Computed properties of Hf2WSiO8 (I-4m2)

Hf2WSiO8 was derived from Hf2SnSiO8 (I-4m2; itself made from HfSiO4 by substitution) by replacing Sn by W.

How was it computed?
The geometry is from PBEsol (our DFT code, 420 eV cutoff) under symmetry constraints. Values from the machine-learned potential PET-OMat-S and PBE (VASP) follow a separate relaxation.

Computing times, on virtual CPUs of a shared Intel Xeon (Granite Rapids) server
Method | k-points | One run
PBEsol (our DFT code) | 7×7×7 | 1.9 min on 1 CPU
PBE (VASP) | 7×7×7 | not given
r2SCAN (VASP) | 7×7×7 | not given
PET-OMat-S | n/a | under 1 s on 1 CPU
One run is the wall time to compute the 12-atom cell from scratch, at fixed geometry with those k-points, plus any analysis of its bands, orbitals and charges, which differs between methods.

A machine-learned potential finds that this structure, once disturbed, distorts and gains at least 34 meV per atom. A review of the runs doubts the band gap and formation energy from PBEsol (our DFT code), PBE (VASP) and r2SCAN (VASP), as a missing or small moment may come from starting with too little spin, or none.

Where are the atoms?
{"space_group": "I-4m2 (No. 119)", "abc_angstrom": [6.648, 6.648, 6.358], "angles": [90, 90, 90], "sites": [["O", "8i", 0, 0.1892, 0.2847], ["O", "8i", 0.3184, 0, 0.0722], ["Si", "2d", 0.5, 0, 0.25], ["W", "2b", 0, 0, 0.5], ["Hf", "2a", 0, 0, 0], ["Hf", "2c", 0, 0.5, 0.25]]}

What does the calculation predict?
Property | Method and value
Formation energy (eV/atom) | PBEsol gives −2.719, PBE gives −2.682
Volume per atom (Å³) | PBEsol gives 11.71, PET-OMat-S gives 12.17, PBE gives 11.99
Highest phonon at Γ (cm⁻¹) | PBEsol gives 931, PET-OMat-S gives 916

It has no band gap in PBEsol, and the states at the Fermi level are mainly W d.

What is known of its stability?
At 0 K, PBEsol finds it unstable, with imaginary vibration at the zone centre (down to 85i cm⁻¹).